Relaxed structures: Pd3Au

Hydrostatic pressure was applied to Pd3Au. The atoms and the lattice relaxed at each pressure.

Pd3Au (I4/mmm), relaxed in LDA (GPAW):
{"group": "I4/mmm", "cell": {"a": 3.904, "c": 7.784}, "sites": [["Au", "2b", 0, 0, 0.5], ["Pd", "2a", 0, 0, 0], ["Pd", "4d", 0, 0.5, 0.25]]}

Pd3Au (I4/mmm), relaxed in r2SCAN+SOC (our DFT code):
{"group": "I4/mmm", "cell": {"a": 3.957, "c": 7.927}, "sites": [["Au", "2b", 0, 0, 0.5], ["Pd", "2a", 0, 0, 0], ["Pd", "4d", 0, 0.5, 0.25]]}

Pd3Au (I4/mmm), relaxed in MS1 (VASP):
{"group": "I4/mmm", "cell": {"a": 3.947, "c": 7.791}, "sites": [["Au", "2b", 0, 0, 0.5], ["Pd", "2a", 0, 0, 0], ["Pd", "4d", 0, 0.5, 0.25]]}

Pd3Au (I4/mmm), relaxed in HISS (our DFT code) (doubtful: it relaxed to a cell whose proportions differ from the given one's by over 8%):
{"group": "I4/mmm", "cell": {"a": 3.865, "c": 8.345}, "sites": [["Au", "2b", 0, 0, 0.5], ["Pd", "2a", 0, 0, 0], ["Pd", "4d", 0, 0.5, 0.25]]}

Pd3Au (I4/mmm), relaxed in optB88-vdW (CP2K):
{"group": "I4/mmm", "cell": {"a": 4.004, "c": 8.016}, "sites": [["Au", "2b", 0, 0, 0.5], ["Pd", "2a", 0, 0, 0], ["Pd", "4d", 0, 0.5, 0.25]]}

Pd3Au (I4/mmm), at 2 GPa, relaxed in r2SCAN (our DFT code):
{"group": "I4/mmm", "cell": {"a": 3.95, "c": 7.887}, "sites": [["Au", "2b", 0, 0, 0.5], ["Pd", "2a", 0, 0, 0], ["Pd", "4d", 0, 0.5, 0.25]]}

Pd3Au (I4/mmm), at 2 GPa, relaxed in PBEsol (our DFT code):
{"group": "I4/mmm", "cell": {"a": 3.922, "c": 7.795}, "sites": [["Au", "2b", 0, 0, 0.5], ["Pd", "2a", 0, 0, 0], ["Pd", "4d", 0, 0.5, 0.25]]}

Pd3Au (I4/mmm), at 2 GPa, relaxed in r2SCAN+SOC (our DFT code):
{"group": "I4/mmm", "cell": {"a": 3.943, "c": 7.894}, "sites": [["Au", "2b", 0, 0, 0.5], ["Pd", "2a", 0, 0, 0], ["Pd", "4d", 0, 0.5, 0.25]]}

Pd3Au (I4/mmm), at 2 GPa, relaxed in MS1 (VASP):
{"group": "I4/mmm", "cell": {"a": 3.934, "c": 7.764}, "sites": [["Au", "2b", 0, 0, 0.5], ["Pd", "2a", 0, 0, 0], ["Pd", "4d", 0, 0.5, 0.25]]}

Pd3Au (I4/mmm), at 2 GPa, relaxed in HISS (our DFT code) (doubtful: it relaxed to a cell whose proportions differ from the given one's by over 8%):
{"group": "I4/mmm", "cell": {"a": 3.851, "c": 8.309}, "sites": [["Au", "2b", 0, 0, 0.5], ["Pd", "2a", 0, 0, 0], ["Pd", "4d", 0, 0.5, 0.25]]}

Pd3Au (I4/mmm), at 2 GPa, relaxed in HSE06 (our DFT code):
{"group": "I4/mmm", "cell": {"a": 3.872, "c": 8.223}, "sites": [["Au", "2b", 0, 0, 0.5], ["Pd", "2a", 0, 0, 0], ["Pd", "4d", 0, 0.5, 0.25]]}

Pd3Au (I4/mmm), at 4 GPa, relaxed in r2SCAN (our DFT code):
{"group": "I4/mmm", "cell": {"a": 3.937, "c": 7.856}, "sites": [["Au", "2b", 0, 0, 0.5], ["Pd", "2a", 0, 0, 0], ["Pd", "4d", 0, 0.5, 0.25]]}

Pd3Au (I4/mmm), at 4 GPa, relaxed in PBEsol (our DFT code):
{"group": "I4/mmm", "cell": {"a": 3.91, "c": 7.77}, "sites": [["Au", "2b", 0, 0, 0.5], ["Pd", "2a", 0, 0, 0], ["Pd", "4d", 0, 0.5, 0.25]]}

Pd3Au (I4/mmm), at 4 GPa, relaxed in r2SCAN+SOC (our DFT code):
{"group": "I4/mmm", "cell": {"a": 3.931, "c": 7.864}, "sites": [["Au", "2b", 0, 0, 0.5], ["Pd", "2a", 0, 0, 0], ["Pd", "4d", 0, 0.5, 0.25]]}

Pd3Au (I4/mmm), at 4 GPa, relaxed in MS1 (VASP):
{"group": "I4/mmm", "cell": {"a": 3.922, "c": 7.739}, "sites": [["Au", "2b", 0, 0, 0.5], ["Pd", "2a", 0, 0, 0], ["Pd", "4d", 0, 0.5, 0.25]]}

Pd3Au (I4/mmm), at 4 GPa, relaxed in HISS (our DFT code) (doubtful: it relaxed to a cell whose proportions differ from the given one's by over 8%):
{"group": "I4/mmm", "cell": {"a": 3.837, "c": 8.273}, "sites": [["Au", "2b", 0, 0, 0.5], ["Pd", "2a", 0, 0, 0], ["Pd", "4d", 0, 0.5, 0.25]]}

Pd3Au (I4/mmm), at 4 GPa, relaxed in HSE06 (our DFT code):
{"group": "I4/mmm", "cell": {"a": 3.858, "c": 8.193}, "sites": [["Au", "2b", 0, 0, 0.5], ["Pd", "2a", 0, 0, 0], ["Pd", "4d", 0, 0.5, 0.25]]}

Pd3Au (I4/mmm), at 8 GPa, relaxed in r2SCAN (our DFT code):
{"group": "I4/mmm", "cell": {"a": 3.914, "c": 7.798}, "sites": [["Au", "2b", 0, 0, 0.5], ["Pd", "2a", 0, 0, 0], ["Pd", "4d", 0, 0.5, 0.25]]}

Pd3Au (I4/mmm), at 8 GPa, relaxed in PBEsol (our DFT code):
{"group": "I4/mmm", "cell": {"a": 3.887, "c": 7.723}, "sites": [["Au", "2b", 0, 0, 0.5], ["Pd", "2a", 0, 0, 0], ["Pd", "4d", 0, 0.5, 0.25]]}

Pd3Au (I4/mmm), at 8 GPa, relaxed in LDA (GPAW):
{"group": "I4/mmm", "cell": {"a": 3.861, "c": 7.694}, "sites": [["Au", "2b", 0, 0, 0.5], ["Pd", "2a", 0, 0, 0], ["Pd", "4d", 0, 0.5, 0.25]]}

Pd3Au (I4/mmm), at 8 GPa, relaxed in r2SCAN+SOC (our DFT code):
{"group": "I4/mmm", "cell": {"a": 3.907, "c": 7.809}, "sites": [["Au", "2b", 0, 0, 0.5], ["Pd", "2a", 0, 0, 0], ["Pd", "4d", 0, 0.5, 0.25]]}

Pd3Au (I4/mmm), at 8 GPa, relaxed in MS1 (VASP):
{"group": "I4/mmm", "cell": {"a": 3.898, "c": 7.693}, "sites": [["Au", "2b", 0, 0, 0.5], ["Pd", "2a", 0, 0, 0], ["Pd", "4d", 0, 0.5, 0.25]]}

Pd3Au (I4/mmm), at 8 GPa, relaxed in HISS (our DFT code) (doubtful: it relaxed to a cell whose proportions differ from the given one's by over 8%):
{"group": "I4/mmm", "cell": {"a": 3.813, "c": 8.208}, "sites": [["Au", "2b", 0, 0, 0.5], ["Pd", "2a", 0, 0, 0], ["Pd", "4d", 0, 0.5, 0.25]]}

Pd3Au (I4/mmm), at 8 GPa, relaxed in HSE06 (our DFT code):
{"group": "I4/mmm", "cell": {"a": 3.834, "c": 8.127}, "sites": [["Au", "2b", 0, 0, 0.5], ["Pd", "2a", 0, 0, 0], ["Pd", "4d", 0, 0.5, 0.25]]}

Pd3Au (I4/mmm), at 8 GPa, relaxed in optB88-vdW (CP2K):
{"group": "I4/mmm", "cell": {"a": 3.948, "c": 7.896}, "sites": [["Au", "2b", 0, 0, 0.5], ["Pd", "2a", 0, 0, 0], ["Pd", "4d", 0, 0.5, 0.25]]}
